Relaxed structures: HfC

One point defect at a time was put into HfC: C vacancy; Hf vacancy. The perfect cell has 32 atoms. Its lattice was held, and the atoms relaxed.

A neutral C vacancy in HfC (Fm-3m), 32-atom cell, relaxed in LDA (VASP):
{"group": "Im-3m", "cell": {"a": 9.157}, "sites": [["C", "6b", 0, 0, 0.5], ["C", "24h", 0, 0.249, 0.249], ["Hf", "8c", 0.25, 0.25, 0.25], ["Hf", "12d", 0, 0.25, 0.5], ["Hf", "12e", 0, 0, 0.258]]}

A neutral Hf vacancy in HfC (Fm-3m), 32-atom cell, relaxed in LDA (VASP):
{"group": "Im-3m", "cell": {"a": 9.157}, "sites": [["C", "8c", 0.25, 0.25, 0.25], ["C", "12d", 0, 0.25, 0.5], ["C", "12e", 0, 0, 0.2599], ["Hf", "6b", 0, 0, 0.5], ["Hf", "24h", 0, 0.2481, 0.2481]]}
